Relaxed structures: SnGe

A uniaxial stress strained SnGe along [0001]. Positive strain is tensile. The atoms and the rest of the lattice relaxed, so that the only stress is the imposed one.

SnGe (P-6m2), relaxed in r2SCAN+SOC (our DFT code):
{"group": "P-6m2", "cell": {"a": 4.316, "c": 7.135}, "sites": [["Ge", "2g", 0, 0, 0.3262], ["Sn", "2h", "1/3", "2/3", 0.1996]]}

SnGe (P-6m2), relaxed in LDA (CP2K):
{"group": "P-6m2", "cell": {"a": 4.239, "c": 6.995}, "sites": [["Ge", "2g", 0, 0, 0.3254], ["Sn", "2h", "1/3", "2/3", 0.1988]]}

SnGe (P-6m2), -1.5% uniaxial strain along [0001], relaxed in r2SCAN (our DFT code):
{"group": "P-6m2", "cell": {"a": 4.327, "c": 7.032}, "sites": [["Ge", "2g", 0, 0, 0.3249], ["Sn", "2h", "1/3", "2/3", 0.2005]]}

SnGe (P-6m2), -1.5% uniaxial strain along [0001], relaxed in PBEsol (our DFT code):
{"group": "P-6m2", "cell": {"a": 4.32, "c": 7.001}, "sites": [["Ge", "2g", 0, 0, 0.3243], ["Sn", "2h", "1/3", "2/3", 0.2007]]}

SnGe (P-6m2), -1.5% uniaxial strain along [0001], relaxed in r2SCAN+SOC (our DFT code):
{"group": "P-6m2", "cell": {"a": 4.326, "c": 7.028}, "sites": [["Ge", "2g", 0, 0, 0.3248], ["Sn", "2h", "1/3", "2/3", 0.2006]]}

SnGe (P-6m2), -1.5% uniaxial strain along [0001], relaxed in LDA (CP2K):
{"group": "P-6m2", "cell": {"a": 4.249, "c": 6.89}, "sites": [["Ge", "2g", 0, 0, 0.324], ["Sn", "2h", "1/3", "2/3", 0.1998]]}

SnGe (P-6m2), -0.75% uniaxial strain along [0001], relaxed in r2SCAN (our DFT code):
{"group": "P-6m2", "cell": {"a": 4.321, "c": 7.085}, "sites": [["Ge", "2g", 0, 0, 0.3256], ["Sn", "2h", "1/3", "2/3", 0.2]]}

SnGe (P-6m2), -0.75% uniaxial strain along [0001], relaxed in PBEsol (our DFT code):
{"group": "P-6m2", "cell": {"a": 4.315, "c": 7.054}, "sites": [["Ge", "2g", 0, 0, 0.325], ["Sn", "2h", "1/3", "2/3", 0.2001]]}

SnGe (P-6m2), -0.75% uniaxial strain along [0001], relaxed in r2SCAN+SOC (our DFT code):
{"group": "P-6m2", "cell": {"a": 4.321, "c": 7.082}, "sites": [["Ge", "2g", 0, 0, 0.3255], ["Sn", "2h", "1/3", "2/3", 0.2]]}

SnGe (P-6m2), -0.75% uniaxial strain along [0001], relaxed in LDA (CP2K):
{"group": "P-6m2", "cell": {"a": 4.244, "c": 6.943}, "sites": [["Ge", "2g", 0, 0, 0.3247], ["Sn", "2h", "1/3", "2/3", 0.1993]]}

SnGe (P-6m2), +0.75% uniaxial strain along [0001], relaxed in r2SCAN (our DFT code):
{"group": "P-6m2", "cell": {"a": 4.311, "c": 7.192}, "sites": [["Ge", "2g", 0, 0, 0.3269], ["Sn", "2h", "1/3", "2/3", 0.1991]]}

SnGe (P-6m2), +0.75% uniaxial strain along [0001], relaxed in PBEsol (our DFT code):
{"group": "P-6m2", "cell": {"a": 4.304, "c": 7.161}, "sites": [["Ge", "2g", 0, 0, 0.3264], ["Sn", "2h", "1/3", "2/3", 0.199]]}

SnGe (P-6m2), +0.75% uniaxial strain along [0001], relaxed in r2SCAN+SOC (our DFT code):
{"group": "P-6m2", "cell": {"a": 4.311, "c": 7.189}, "sites": [["Ge", "2g", 0, 0, 0.3268], ["Sn", "2h", "1/3", "2/3", 0.1991]]}

SnGe (P-6m2), +0.75% uniaxial strain along [0001], relaxed in LDA (CP2K):
{"group": "P-6m2", "cell": {"a": 4.234, "c": 7.048}, "sites": [["Ge", "2g", 0, 0, 0.326], ["Sn", "2h", "1/3", "2/3", 0.1984]]}

SnGe (P-6m2), +1.5% uniaxial strain along [0001], relaxed in r2SCAN (our DFT code):
{"group": "P-6m2", "cell": {"a": 4.307, "c": 7.246}, "sites": [["Ge", "2g", 0, 0, 0.3275], ["Sn", "2h", "1/3", "2/3", 0.1988]]}

SnGe (P-6m2), +1.5% uniaxial strain along [0001], relaxed in PBEsol (our DFT code):
{"group": "P-6m2", "cell": {"a": 4.298, "c": 7.214}, "sites": [["Ge", "2g", 0, 0, 0.3271], ["Sn", "2h", "1/3", "2/3", 0.1985]]}

SnGe (P-6m2), +1.5% uniaxial strain along [0001], relaxed in r2SCAN+SOC (our DFT code):
{"group": "P-6m2", "cell": {"a": 4.306, "c": 7.242}, "sites": [["Ge", "2g", 0, 0, 0.3274], ["Sn", "2h", "1/3", "2/3", 0.1987]]}

SnGe (P-6m2), +1.5% uniaxial strain along [0001], relaxed in LDA (CP2K):
{"group": "P-6m2", "cell": {"a": 4.229, "c": 7.1}, "sites": [["Ge", "2g", 0, 0, 0.3266], ["Sn", "2h", "1/3", "2/3", 0.198]]}

SnGe (P-6m2), +1.5% uniaxial strain along [0001], other dimensions held, relaxed in r2SCAN (our DFT code):
{"group": "P-6m2", "cell": {"a": 4.316, "c": 7.246}, "sites": [["Ge", "2g", 0, 0, 0.3273], ["Sn", "2h", "1/3", "2/3", 0.1989]]}

SnGe (P-6m2), +1.5% uniaxial strain along [0001], other dimensions held, relaxed in PBEsol (our DFT code):
{"group": "P-6m2", "cell": {"a": 4.309, "c": 7.214}, "sites": [["Ge", "2g", 0, 0, 0.3269], ["Sn", "2h", "1/3", "2/3", 0.1988]]}

SnGe (P-6m2), +1.5% uniaxial strain along [0001], other dimensions held, relaxed in r2SCAN+SOC (our DFT code):
{"group": "P-6m2", "cell": {"a": 4.316, "c": 7.242}, "sites": [["Ge", "2g", 0, 0, 0.3273], ["Sn", "2h", "1/3", "2/3", 0.1989]]}

SnGe (P-6m2), +1.5% uniaxial strain along [0001], other dimensions held, relaxed in LDA (CP2K):
{"group": "P-6m2", "cell": {"a": 4.239, "c": 7.1}, "sites": [["Ge", "2g", 0, 0, 0.3264], ["Sn", "2h", "1/3", "2/3", 0.1982]]}
